Relaxed structures: GeSi7

One point defect at a time was put into GeSi7: Si vacancy (site 2 of 5); Si vacancy (site 5 of 5); Li interstitial. The perfect cell has 32 atoms. Its lattice was held, and the atoms relaxed.

GeSi7 (C2/m), relaxed in PBE (GPAW):
{"group": "C2/m", "cell": {"a": 15.579, "b": 7.791, "c": 5.507, "beta": 90.01}, "sites": [["Ge", "4i", 0.1873, 0.5, 0.6224], ["Si", "4i", 0.0603, 0.5, 0.3698], ["Si", "4i", 0.0624, 0, 0.3773], ["Si", "4i", 0.1854, 0, 0.6311], ["Si", "8j", 0.0619, 0.2485, 0.1264], ["Si", "8j", 0.1869, 0.2477, 0.8796]]}

A neutral Si vacancy (site 2 of 5) in GeSi7 (C2/m), 32-atom cell, relaxed in PBE (GPAW):
31
Lattice="7.7894 -3.8954 -0.0004 -0.0003 7.7907 5.5073 -0.0003 -7.7907 5.5073" pbc="T T T"
Si 4.862 -1.957 0.637
Si 4.989 -3.858 2.035
Si 1.261 -0.004 2.01
Ge 4.496 0.006 2.053
Si 7.014 -3.888 3.401
Si 6.649 -0.008 3.433
Si 6.931 -7.782 3.484
Ge 2.991 -3.634 3.453
Si 6.824 -9.747 4.803
Si 6.883 -5.818 4.814
Si 2.923 -5.742 4.79
Si 6.828 -1.957 4.813
Si 6.769 1.942 4.809
Si 2.927 -1.509 4.895
Si 2.913 1.507 4.89
Si 4.87 -5.828 6.125
Si 0.984 -5.852 6.168
Si 0.989 -1.909 6.249
Si 4.87 -1.945 6.198
Si 0.981 1.913 6.228
Si 4.858 1.94 6.217
Si 0.977 5.849 6.151
Si 0.851 -3.929 7.548
Si 4.824 -3.932 7.527
Si 1.023 3.928 7.531
Si 0.924 0.005 7.643
Ge 4.926 -0.005 7.645
Ge 2.848 -4.157 8.96
Si 6.745 -3.903 8.953
Si 2.892 0 8.992
Si 2.911 -2.05 10.298

A neutral Li interstitial in GeSi7 (C2/m), 32-atom cell, relaxed in PBE (GPAW):
33
Lattice="7.7894 -3.8954 -0.0004 -0.0003 7.7907 5.5073 -0.0003 -7.7907 5.5073" pbc="T T T"
Si 4.874 -1.974 0.672
Si 4.904 -3.903 2.03
Si 0.963 -0.005 2.078
Ge 4.891 -0.01 2.082
Si 6.851 -7.791 3.449
Ge 2.919 -3.898 3.418
Si 6.815 -3.881 3.428
Si 2.885 -0.066 3.525
Si 6.856 -0.001 3.49
Si 6.775 -9.751 4.77
Si 2.911 -5.862 4.827
Si 6.877 -5.833 4.773
Si 6.825 -1.96 4.815
Si 6.826 1.959 4.814
Si 2.918 -1.978 4.879
Si 2.911 1.924 4.857
Si 4.941 -5.821 6.116
Si 0.897 -5.854 6.153
Si 4.888 -1.967 6.177
Si 0.969 -1.937 6.217
Si 0.959 1.934 6.2
Si 4.882 1.968 6.164
Si 0.951 5.852 6.214
Si 0.925 -3.894 7.545
Si 4.91 -3.893 7.537
Si 0.941 3.889 7.536
Li 2.932 -5.852 7.577
Si 0.97 0.004 7.582
Ge 4.867 0.005 7.579
Si 6.818 -3.913 8.932
Ge 2.916 -3.817 8.994
Si 2.885 0.006 8.972
Si 2.903 -1.867 10.394
